Relaxed structures: TiMoSiC3

One point defect at a time was put into TiMoSiC3: C vacancy (site 2 of 6); Ti vacancy (site 2 of 2); Mo vacancy (site 2 of 2). The perfect cell has 48 atoms. Its lattice was held, and the atoms relaxed.

A neutral C vacancy (site 2 of 6) in TiMoSiC3 (P3m1), 48-atom cell, relaxed in r2SCAN:
{"group": "P3m1", "cell": {"a": 6.553, "c": 15.609}, "sites": [["C", "1a", 0, 0, 0.879], ["C", "1b", "1/3", "2/3", 0.212], ["C", "1b", "1/3", "2/3", 0.544], ["C", "1c", "2/3", "1/3", 0.0351], ["C", "1c", "2/3", "1/3", 0.702], ["C", "3d", 0.1666, 0.3333, 0.703], ["C", "3d", 0.1667, 0.3335, 0.0321], ["C", "3d", 0.3281, 0.1641, 0.2115], ["C", "3d", 0.3317, 0.1658, 0.5431], ["C", "3d", 0.5006, 0.0012, 0.8791], ["C", "3d", 0.5104, 0.0208, 0.3645], ["Mo", "1a", 0, 0, 0.489], ["Mo", "1b", "1/3", "2/3", 0.3467], ["Mo", "3d", 0.0008, 0.5004, 0.4921], ["Mo", "3d", 0.2983, 0.1492, 0.3408], ["Si", "1a", 0, 0, 0.9996], ["Si", "1b", "1/3", "2/3", 0.6698], ["Si", "3d", 0.3324, 0.1662, 0.6692], ["Si", "3d", 0.5005, 0.001, 0.9996], ["Ti", "1c", "2/3", "1/3", 0.1733], ["Ti", "1c", "2/3", "1/3", 0.8383], ["Ti", "3d", 0.1666, 0.3332, 0.8397], ["Ti", "3d", 0.1672, 0.3345, 0.1682]]}

A neutral C vacancy (site 2 of 6) in TiMoSiC3 (P3m1), 48-atom cell, relaxed in PBEsol:
{"group": "P3m1", "cell": {"a": 6.536, "c": 15.476}, "sites": [["C", "1a", 0, 0, 0.8786], ["C", "1b", "1/3", "2/3", 0.2119], ["C", "1b", "1/3", "2/3", 0.5424], ["C", "1c", "2/3", "1/3", 0.0361], ["C", "1c", "2/3", "1/3", 0.7023], ["C", "3d", 0.1667, 0.3334, 0.0322], ["C", "3d", 0.1668, 0.3336, 0.7032], ["C", "3d", 0.3276, 0.1638, 0.2114], ["C", "3d", 0.3322, 0.1661, 0.5425], ["C", "3d", 0.5007, 0.0014, 0.879], ["C", "3d", 0.5112, 0.0223, 0.3623], ["Mo", "1a", 0, 0, 0.4894], ["Mo", "1b", "1/3", "2/3", 0.3462], ["Mo", "3d", 0.0002, 0.5001, 0.4908], ["Mo", "3d", 0.2961, 0.148, 0.3409], ["Si", "1a", 0, 0, 0.0005], ["Si", "1b", "1/3", "2/3", 0.6702], ["Si", "3d", 0.3324, 0.1662, 0.67], ["Si", "3d", 0.5007, 0.0015, 0.0007], ["Ti", "1c", "2/3", "1/3", 0.1748], ["Ti", "1c", "2/3", "1/3", 0.8388], ["Ti", "3d", 0.1667, 0.3334, 0.8404], ["Ti", "3d", 0.1673, 0.3346, 0.1685]]}

A neutral Ti vacancy (site 2 of 2) in TiMoSiC3 (P3m1), 48-atom cell, relaxed in r2SCAN:
{"group": "P3m1", "cell": {"a": 6.553, "c": 15.609}, "sites": [["C", "1a", 0, 0, 0.0173], ["C", "1a", 0, 0, 0.7066], ["C", "1b", "1/3", "2/3", 0.3732], ["C", "1b", "1/3", "2/3", 0.8791], ["C", "1c", "2/3", "1/3", 0.2092], ["C", "1c", "2/3", "1/3", 0.548], ["C", "3d", 0.0002, 0.5001, 0.7049], ["C", "3d", 0.0002, 0.5001, 0.031], ["C", "3d", 0.1663, 0.3326, 0.5483], ["C", "3d", 0.1701, 0.3403, 0.2092], ["C", "3d", 0.3302, 0.1651, 0.3689], ["C", "3d", 0.338, 0.169, 0.8782], ["Mo", "1b", "1/3", "2/3", 0.4979], ["Mo", "1c", "2/3", "1/3", 0.3385], ["Mo", "3d", 0.1663, 0.3325, 0.3286], ["Mo", "3d", 0.3337, 0.1668, 0.4958], ["Si", "1b", "1/3", "2/3", 0.9983], ["Si", "1c", "2/3", "1/3", 0.6742], ["Si", "3d", 0.1661, 0.3322, 0.6743], ["Si", "3d", 0.3294, 0.1647, 0.9984], ["Ti", "1a", 0, 0, 0.8471], ["Ti", "3d", 0.5002, 0.0004, 0.8412], ["Ti", "3d", 0.5003, 0.0006, 0.1647]]}

A neutral Ti vacancy (site 2 of 2) in TiMoSiC3 (P3m1), 48-atom cell, relaxed in PBEsol:
{"group": "P3m1", "cell": {"a": 6.536, "c": 15.476}, "sites": [["C", "1a", 0, 0, 0.0192], ["C", "1a", 0, 0, 0.7063], ["C", "1b", "1/3", "2/3", 0.3705], ["C", "1b", "1/3", "2/3", 0.8789], ["C", "1c", "2/3", "1/3", 0.2096], ["C", "1c", "2/3", "1/3", 0.5467], ["C", "3d", 0.0001, 0.5, 0.7054], ["C", "3d", 0.1667, 0.3334, 0.5477], ["C", "3d", 0.1683, 0.3366, 0.2081], ["C", "3d", 0.3302, 0.1651, 0.3669], ["C", "3d", 0.336, 0.168, 0.8784], ["C", "3d", 0.5, 0, 0.031], ["Mo", "1b", "1/3", "2/3", 0.4964], ["Mo", "1c", "2/3", "1/3", 0.3393], ["Mo", "3d", 0.1664, 0.3327, 0.3296], ["Mo", "3d", 0.3332, 0.1666, 0.4947], ["Si", "1b", "1/3", "2/3", 0.9993], ["Si", "1c", "2/3", "1/3", 0.675], ["Si", "3d", 0.1664, 0.3328, 0.6749], ["Si", "3d", 0.3303, 0.1652, 0.9997], ["Ti", "1a", 0, 0, 0.8455], ["Ti", "3d", 0.0002, 0.5001, 0.1658], ["Ti", "3d", 0.5002, 0.0003, 0.8423]]}

A neutral Mo vacancy (site 2 of 2) in TiMoSiC3 (P3m1), 48-atom cell, relaxed in r2SCAN:
{"group": "P3m1", "cell": {"a": 6.553, "c": 15.609}, "sites": [["C", "1a", 0, 0, 0.3743], ["C", "1a", 0, 0, 0.8776], ["C", "1b", "1/3", "2/3", 0.2025], ["C", "1b", "1/3", "2/3", 0.5501], ["C", "1c", "2/3", "1/3", 0.0285], ["C", "1c", "2/3", "1/3", 0.7097], ["C", "3d", 0.0016, 0.5008, 0.8781], ["C", "3d", 0.1661, 0.3321, 0.7052], ["C", "3d", 0.1663, 0.3327, 0.0291], ["C", "3d", 0.3358, 0.1679, 0.2058], ["C", "3d", 0.374, 0.187, 0.5521], ["C", "3d", 0.5004, 0.0008, 0.373], ["Mo", "1b", "1/3", "2/3", 0.33], ["Mo", "3d", 0.3247, 0.1624, 0.3332], ["Mo", "3d", 0.5014, 0.0029, 0.4995], ["Si", "1a", 0, 0, 0.9964], ["Si", "1b", "1/3", "2/3", 0.6738], ["Si", "3d", 0.0007, 0.5003, 0.9968], ["Si", "3d", 0.335, 0.1675, 0.6732], ["Ti", "1c", "2/3", "1/3", 0.1617], ["Ti", "1c", "2/3", "1/3", 0.8415], ["Ti", "3d", 0.1661, 0.3321, 0.1626], ["Ti", "3d", 0.1667, 0.3334, 0.8396]]}

A neutral Mo vacancy (site 2 of 2) in TiMoSiC3 (P3m1), 48-atom cell, relaxed in PBEsol:
{"group": "P3m1", "cell": {"a": 6.536, "c": 15.476}, "sites": [["C", "1a", 0, 0, 0.3782], ["C", "1a", 0, 0, 0.8773], ["C", "1b", "1/3", "2/3", 0.2034], ["C", "1b", "1/3", "2/3", 0.5488], ["C", "1c", "2/3", "1/3", 0.0288], ["C", "1c", "2/3", "1/3", 0.7094], ["C", "3d", 0.0014, 0.5007, 0.8778], ["C", "3d", 0.1661, 0.3322, 0.7052], ["C", "3d", 0.1664, 0.3328, 0.0292], ["C", "3d", 0.3351, 0.1675, 0.2059], ["C", "3d", 0.3732, 0.1866, 0.5509], ["C", "3d", 0.5015, 0.0031, 0.3707], ["Mo", "1b", "1/3", "2/3", 0.3313], ["Mo", "3d", 0.3226, 0.1613, 0.3339], ["Mo", "3d", 0.5013, 0.0026, 0.498], ["Si", "1a", 0, 0, 0.9972], ["Si", "1b", "1/3", "2/3", 0.6741], ["Si", "3d", 0.0005, 0.5003, 0.9977], ["Si", "3d", 0.3351, 0.1675, 0.6737], ["Ti", "1c", "2/3", "1/3", 0.1626], ["Ti", "1c", "2/3", "1/3", 0.8419], ["Ti", "3d", 0.166, 0.3321, 0.1631], ["Ti", "3d", 0.1667, 0.3334, 0.84]]}
